Relaxed structures: GaAl5As6

In GaAl5As6, one As atom in 18 (site 2 of 6) was replaced by Si or Ge. All runs used one cell of 36 atoms, in which the atoms and the lattice relaxed.

Si substituting for As (site 2 of 6) in GaAl5As6 (Cm), 1 in 18, spin-polarized, relaxed in PBE (GPAW):
36
Lattice="2.6252 0 -9.3116 7.5287 -6.0725 0.0039 -7.5287 -6.0725 -0.0039" pbc="T T T"
Al 6.665 -8.097 -8.788
Al -0.869 -6.076 -8.783
Al 6.66 -4.045 -8.779
Al 3.169 -10.123 -8.276
Al 3.169 -6.071 -8.276
Al 3.175 -2.024 -8.268
As 4.455 -8.097 -7.627
As -3.078 -6.066 -7.626
As 4.45 -4.055 -7.622
As 0.973 -10.116 -7.116
As 0.973 -6.077 -7.116
As 0.964 -2.024 -7.11
Al 0.731 -8.097 -5.666
Al 8.291 -6.065 -5.684
Al 0.762 -4.055 -5.688
Al 4.804 -8.097 -5.165
Al -2.724 -6.108 -5.156
Al 4.804 -4.012 -5.152
Si -1.442 -8.097 -4.549
As 6.079 -6.068 -4.535
As -1.449 -4.053 -4.539
As 2.603 -8.097 -4.016
As -4.945 -6.065 -4.011
As 2.584 -4.056 -4.007
Al 2.394 -10.116 -2.586
Al 2.394 -6.078 -2.586
Al 2.408 -2.024 -2.584
Ga -1.129 -8.097 -2.153
Ga 6.437 -6.065 -2.064
Ga -1.092 -4.056 -2.068
As 0.196 -10.103 -1.415
As 0.196 -6.09 -1.415
As 0.204 -2.024 -1.415
As -3.307 -8.097 -0.89
As 4.217 -6.07 -0.897
As -3.312 -4.051 -0.901

Ge substituting for As (site 2 of 6) in GaAl5As6 (Cm), 1 in 18, spin-polarized, relaxed in PBE (GPAW):
36
Lattice="2.6308 0 -9.3156 7.5332 -6.0824 0.0006 -7.5332 -6.0824 -0.0006" pbc="T T T"
Al 6.672 -8.11 -8.793
Al -0.866 -6.084 -8.784
Al 6.668 -4.054 -8.783
Al 3.177 -10.14 -8.283
Al 3.177 -6.08 -8.283
Al 3.179 -2.027 -8.271
As 4.46 -8.11 -7.632
As -3.078 -6.076 -7.63
As 4.456 -4.061 -7.629
As 0.981 -10.137 -7.122
As 0.981 -6.083 -7.122
As 0.967 -2.027 -7.111
Al 0.764 -8.11 -5.684
Al 8.297 -6.075 -5.691
Al 0.764 -4.062 -5.692
Al 4.814 -8.11 -5.169
Al -2.739 -6.092 -5.159
Al 4.795 -4.045 -5.158
Ge -1.439 -8.11 -4.563
As 6.086 -6.083 -4.539
As -1.447 -4.055 -4.54
As 2.614 -8.11 -4.015
As -4.953 -6.073 -4.006
As 2.581 -4.065 -4.005
Al 2.395 -10.131 -2.587
Al 2.395 -6.089 -2.587
Al 2.411 -2.027 -2.586
Ga -1.13 -8.11 -2.129
Ga 6.441 -6.077 -2.066
Ga -1.093 -4.061 -2.067
As 0.197 -10.123 -1.416
As 0.197 -6.097 -1.416
As 0.205 -2.027 -1.416
As -3.314 -8.11 -0.882
As 4.22 -6.08 -0.897
As -3.314 -4.057 -0.898
